Relaxed structures: IrPtSi2

In IrPtSi2, every Ir atom was replaced by Co, Ni or Pd. Each began in the structure of IrPtSi2, and the atoms and the lattice relaxed within its symmetry.

IrPtSi2 (Pmc21), relaxed in r2SCAN (our DFT code):
{"group": "Pmc2_1", "cell": {"a": 3.546, "b": 6.047, "c": 5.459}, "sites": [["Ir", "2b", 0.5, 0.4508, 0.4976], ["Pt", "2a", 0, 0.0509, 0.5081], ["Si", "2a", 0, 0.3393, 0.8182], ["Si", "2b", 0.5, 0.18, 0.1761]]}

IrPtSi2 (Pmc21), relaxed in rVV10 (VASP):
{"group": "Pmc2_1", "cell": {"a": 3.606, "b": 6.15, "c": 5.554}, "sites": [["Ir", "2b", 0.5, 0.4517, 0.496], ["Pt", "2a", 0, 0.0508, 0.5102], ["Si", "2a", 0, 0.3399, 0.8166], ["Si", "2b", 0.5, 0.1793, 0.1772]]}

IrPtSi2 (Pmc21), relaxed in TM (VASP):
{"group": "Pmc2_1", "cell": {"a": 3.515, "b": 6.024, "c": 5.434}, "sites": [["Ir", "2b", 0.5, 0.447, 0.5036], ["Pt", "2a", 0, 0.0532, 0.5014], ["Si", "2a", 0, 0.3378, 0.821], ["Si", "2b", 0.5, 0.1799, 0.1741]]}

IrPtSi2 (Pmc21), relaxed in HSE06 (our DFT code):
{"group": "Pmc2_1", "cell": {"a": 3.525, "b": 6.028, "c": 5.446}, "sites": [["Ir", "2b", 0.5, 0.4507, 0.4981], ["Pt", "2a", 0, 0.0528, 0.5074], ["Si", "2a", 0, 0.3398, 0.819], ["Si", "2b", 0.5, 0.1804, 0.1755]]}

IrPtSi2 (Pmc21), relaxed in HISS (our DFT code):
{"group": "Pmc2_1", "cell": {"a": 3.506, "b": 6.009, "c": 5.43}, "sites": [["Ir", "2b", 0.5, 0.4508, 0.4973], ["Pt", "2a", 0, 0.0531, 0.5079], ["Si", "2a", 0, 0.3388, 0.8205], ["Si", "2b", 0.5, 0.1816, 0.1743]]}

IrPtSi2 (Pmc21), relaxed in vdW-DF-C09 (SIESTA):
{"group": "Pmc2_1", "cell": {"a": 3.552, "b": 6.058, "c": 5.478}, "sites": [["Ir", "2b", 0.5, 0.4482, 0.501], ["Pt", "2a", 0, 0.0541, 0.5043], ["Si", "2a", 0, 0.3406, 0.819], ["Si", "2b", 0.5, 0.1777, 0.1758]]}

CoPtSi2 (Pmc21), relaxed in r2SCAN (our DFT code):
{"group": "Pmc2_1", "cell": {"a": 3.381, "b": 5.913, "c": 5.275}, "sites": [["Co", "2b", 0.5, 0.455, 0.5032], ["Pt", "2a", 0, 0.0649, 0.5027], ["Si", "2a", 0, 0.3542, 0.8173], ["Si", "2b", 0.5, 0.1968, 0.1768]]}

CoPtSi2 (Pmc21), relaxed in rVV10 (VASP):
{"group": "Pmc2_1", "cell": {"a": 3.418, "b": 6.022, "c": 5.369}, "sites": [["Co", "2b", 0.5, 0.455, 0.5033], ["Pt", "2a", 0, 0.0653, 0.5039], ["Si", "2a", 0, 0.3549, 0.8152], ["Si", "2b", 0.5, 0.1977, 0.1776]]}

CoPtSi2 (Pmc21), relaxed in TM (VASP):
{"group": "Pmc2_1", "cell": {"a": 3.334, "b": 5.897, "c": 5.277}, "sites": [["Co", "2b", 0.5, 0.4492, 0.5072], ["Pt", "2a", 0, 0.0655, 0.4999], ["Si", "2a", 0, 0.354, 0.8185], ["Si", "2b", 0.5, 0.1989, 0.1744]]}

CoPtSi2 (Pmc21), relaxed in HISS (our DFT code):
{"group": "Pmc2_1", "cell": {"a": 3.33, "b": 5.868, "c": 5.241}, "sites": [["Co", "2b", 0.5, 0.4562, 0.5026], ["Pt", "2a", 0, 0.068, 0.5024], ["Si", "2a", 0, 0.3541, 0.8193], ["Si", "2b", 0.5, 0.1986, 0.1757]]}

CoPtSi2 (Pmc21), relaxed in vdW-DF-C09 (SIESTA):
{"group": "Pmc2_1", "cell": {"a": 3.362, "b": 5.942, "c": 5.324}, "sites": [["Co", "2b", 0.5, 0.4511, 0.5055], ["Pt", "2a", 0, 0.0662, 0.5023], ["Si", "2a", 0, 0.356, 0.8165], ["Si", "2b", 0.5, 0.1976, 0.1757]]}

NiPtSi2 (Pmc21), relaxed in r2SCAN (our DFT code):
{"group": "Pmc2_1", "cell": {"a": 3.453, "b": 5.811, "c": 5.365}, "sites": [["Ni", "2b", 0.5, 0.4491, 0.5035], ["Pt", "2a", 0, 0.0684, 0.5013], ["Si", "2a", 0, 0.3528, 0.8198], ["Si", "2b", 0.5, 0.1891, 0.1754]]}

NiPtSi2 (Pmc21), relaxed in rVV10 (VASP):
{"group": "Pmc2_1", "cell": {"a": 3.492, "b": 5.934, "c": 5.463}, "sites": [["Ni", "2b", 0.5, 0.4505, 0.503], ["Pt", "2a", 0, 0.0686, 0.5021], ["Si", "2a", 0, 0.3525, 0.8184], ["Si", "2b", 0.5, 0.19, 0.1765]]}

NiPtSi2 (Pmc21), relaxed in TM (VASP):
{"group": "Pmc2_1", "cell": {"a": 3.423, "b": 5.785, "c": 5.336}, "sites": [["Ni", "2b", 0.5, 0.443, 0.5087], ["Pt", "2a", 0, 0.0696, 0.4976], ["Si", "2a", 0, 0.3545, 0.8221], ["Si", "2b", 0.5, 0.1904, 0.1717]]}

NiPtSi2 (Pmc21), relaxed in HISS (our DFT code):
{"group": "Pmc2_1", "cell": {"a": 3.395, "b": 5.766, "c": 5.37}, "sites": [["Ni", "2b", 0.5, 0.4484, 0.5036], ["Pt", "2a", 0, 0.0695, 0.5018], ["Si", "2a", 0, 0.3534, 0.8195], ["Si", "2b", 0.5, 0.191, 0.1751]]}

NiPtSi2 (Pmc21), relaxed in vdW-DF-C09 (SIESTA):
{"group": "Pmc2_1", "cell": {"a": 3.462, "b": 5.826, "c": 5.385}, "sites": [["Ni", "2b", 0.5, 0.4463, 0.5069], ["Pt", "2a", 0, 0.0706, 0.4994], ["Si", "2a", 0, 0.3564, 0.82], ["Si", "2b", 0.5, 0.188, 0.1737]]}

PdPtSi2 (Pmc21), relaxed in r2SCAN (our DFT code):
{"group": "Pmc2_1", "cell": {"a": 3.542, "b": 6.044, "c": 5.577}, "sites": [["Pd", "2b", 0.5, 0.4464, 0.4986], ["Pt", "2a", 0, 0.0613, 0.5008], ["Si", "2a", 0, 0.3262, 0.8228], ["Si", "2b", 0.5, 0.1705, 0.1779]]}

PdPtSi2 (Pmc21), relaxed in rVV10 (VASP):
{"group": "Pmc2_1", "cell": {"a": 3.587, "b": 6.157, "c": 5.692}, "sites": [["Pd", "2b", 0.5, 0.4474, 0.4982], ["Pt", "2a", 0, 0.0604, 0.5019], ["Si", "2a", 0, 0.3267, 0.8204], ["Si", "2b", 0.5, 0.1711, 0.1795]]}

PdPtSi2 (Pmc21), relaxed in TM (VASP):
{"group": "Pmc2_1", "cell": {"a": 3.496, "b": 6.04, "c": 5.542}, "sites": [["Pd", "2b", 0.5, 0.4421, 0.5042], ["Pt", "2a", 0, 0.0638, 0.4956], ["Si", "2a", 0, 0.3254, 0.8262], ["Si", "2b", 0.5, 0.1723, 0.1741]]}

PdPtSi2 (Pmc21), relaxed in HSE06 (our DFT code):
{"group": "Pmc2_1", "cell": {"a": 3.522, "b": 6.0, "c": 5.594}, "sites": [["Pd", "2b", 0.5, 0.4465, 0.4991], ["Pt", "2a", 0, 0.0626, 0.5002], ["Si", "2a", 0, 0.3274, 0.8215], ["Si", "2b", 0.5, 0.1695, 0.1792]]}

PdPtSi2 (Pmc21), relaxed in HISS (our DFT code):
{"group": "Pmc2_1", "cell": {"a": 3.502, "b": 5.99, "c": 5.577}, "sites": [["Pd", "2b", 0.5, 0.4465, 0.4985], ["Pt", "2a", 0, 0.0627, 0.5006], ["Si", "2a", 0, 0.3261, 0.8225], ["Si", "2b", 0.5, 0.1703, 0.1784]]}

PdPtSi2 (Pmc21), relaxed in vdW-DF-C09 (SIESTA):
{"group": "Pmc2_1", "cell": {"a": 3.53, "b": 6.063, "c": 5.603}, "sites": [["Pd", "2b", 0.5, 0.4432, 0.5026], ["Pt", "2a", 0, 0.0636, 0.4972], ["Si", "2a", 0, 0.3286, 0.823], ["Si", "2b", 0.5, 0.1704, 0.1771]]}

NiPtSi2 (Pmc21), held on the lattice of IrPtSi2, relaxed in r2SCAN (our DFT code):
{"group": "Pmc2_1", "cell": {"a": 3.546, "b": 6.046, "c": 5.46}, "sites": [["Ni", "2b", 0.5, 0.4572, 0.498], ["Pt", "2a", 0, 0.0652, 0.5063], ["Si", "2a", 0, 0.3493, 0.8141], ["Si", "2b", 0.5, 0.1872, 0.1816]]}

NiPtSi2 (Pmc21), held on the lattice of IrPtSi2, relaxed in PBEsol (our DFT code):
{"group": "Pmc2_1", "cell": {"a": 3.541, "b": 6.018, "c": 5.435}, "sites": [["Ni", "2b", 0.5, 0.4541, 0.5012], ["Pt", "2a", 0, 0.0666, 0.5045], ["Si", "2a", 0, 0.3531, 0.8132], ["Si", "2b", 0.5, 0.1862, 0.1811]]}

NiPtSi2 (Pmc21), held on the lattice of IrPtSi2, relaxed in rVV10 (VASP):
{"group": "Pmc2_1", "cell": {"a": 3.606, "b": 6.15, "c": 5.554}, "sites": [["Ni", "2b", 0.5, 0.459, 0.4971], ["Pt", "2a", 0, 0.066, 0.5079], ["Si", "2a", 0, 0.3517, 0.8114], ["Si", "2b", 0.5, 0.1867, 0.1836]]}

NiPtSi2 (Pmc21), held on the lattice of IrPtSi2, relaxed in TM (VASP):
{"group": "Pmc2_1", "cell": {"a": 3.515, "b": 6.024, "c": 5.434}, "sites": [["Ni", "2b", 0.5, 0.4503, 0.5023], ["Pt", "2a", 0, 0.0673, 0.5027], ["Si", "2a", 0, 0.3506, 0.8174], ["Si", "2b", 0.5, 0.1884, 0.1776]]}

NiPtSi2 (Pmc21), held on the lattice of IrPtSi2, relaxed in HISS (our DFT code):
{"group": "Pmc2_1", "cell": {"a": 3.505, "b": 6.01, "c": 5.43}, "sites": [["Ni", "2b", 0.5, 0.4556, 0.4988], ["Pt", "2a", 0, 0.0673, 0.5069], ["Si", "2a", 0, 0.3515, 0.8138], ["Si", "2b", 0.5, 0.1881, 0.1805]]}

NiPtSi2 (Pmc21), held on the lattice of IrPtSi2, relaxed in vdW-DF-C09 (SIESTA):
{"group": "Pmc2_1", "cell": {"a": 3.552, "b": 6.058, "c": 5.478}, "sites": [["Ni", "2b", 0.5, 0.453, 0.5026], ["Pt", "2a", 0, 0.0683, 0.504], ["Si", "2a", 0, 0.3548, 0.8135], ["Si", "2b", 0.5, 0.186, 0.18]]}
